Relaxed structures: VNi5

In VNi5, every Ni atom was replaced by Fe or Cu. Each began in the structure of VNi5, and the atoms and the lattice relaxed within its symmetry.

VNi5 (Cmmm), relaxed in N12 (VASP):
{"group": "Cmmm", "cell": {"a": 3.502, "b": 10.372, "c": 3.522}, "sites": [["Ni", "2c", 0, 0.5, 0.5], ["Ni", "4i", 0, 0.3372, 0], ["Ni", "4j", 0, 0.1665, 0.5], ["V", "2a", 0, 0, 0]]}

VFe5 (Cmmm), spin-polarized, relaxed in PBEsol (VASP) (doubtful):
{"group": "Cmmm", "cell": {"a": 2.865, "b": 11.806, "c": 3.938}, "sites": [["Fe", "2c", 0, 0.5, 0.5], ["Fe", "4i", 0, 0.3336, 0], ["Fe", "4j", 0, 0.1679, 0.5], ["V", "2a", 0, 0, 0]]}

VFe5 (Cmmm), spin-polarized, relaxed in N12 (VASP) (doubtful):
{"group": "Cmmm", "cell": {"a": 2.847, "b": 11.837, "c": 3.944}, "sites": [["Fe", "2c", 0, 0.5, 0.5], ["Fe", "4i", 0, 0.3333, 0], ["Fe", "4j", 0, 0.1679, 0.5], ["V", "2a", 0, 0, 0]]}

VCu5 (Cmmm), spin-polarized, relaxed in N12 (VASP):
{"group": "Cmmm", "cell": {"a": 3.735, "b": 10.724, "c": 3.632}, "sites": [["Cu", "2c", 0, 0.5, 0.5], ["Cu", "4i", 0, 0.3327, 0], ["Cu", "4j", 0, 0.1697, 0.5], ["V", "2a", 0, 0, 0]]}

VCu5 (Cmmm), held on the lattice of VNi5, spin-polarized, relaxed in r2SCAN (VASP):
{"group": "Cmmm", "cell": {"a": 3.503, "b": 10.406, "c": 3.533}, "sites": [["Cu", "2c", 0, 0.5, 0.5], ["Cu", "4i", 0, 0.3315, 0], ["Cu", "4j", 0, 0.1697, 0.5], ["V", "2a", 0, 0, 0]]}

VCu5 (Cmmm), held on the lattice of VNi5, spin-polarized, relaxed in PBEsol (VASP):
{"group": "Cmmm", "cell": {"a": 3.491, "b": 10.384, "c": 3.516}, "sites": [["Cu", "2c", 0, 0.5, 0.5], ["Cu", "4i", 0, 0.3321, 0], ["Cu", "4j", 0, 0.1685, 0.5], ["V", "2a", 0, 0, 0]]}

VCu5 (Cmmm), held on the lattice of VNi5, spin-polarized, relaxed in N12 (VASP):
{"group": "Cmmm", "cell": {"a": 3.502, "b": 10.372, "c": 3.522}, "sites": [["Cu", "2c", 0, 0.5, 0.5], ["Cu", "4i", 0, 0.3322, 0], ["Cu", "4j", 0, 0.169, 0.5], ["V", "2a", 0, 0, 0]]}
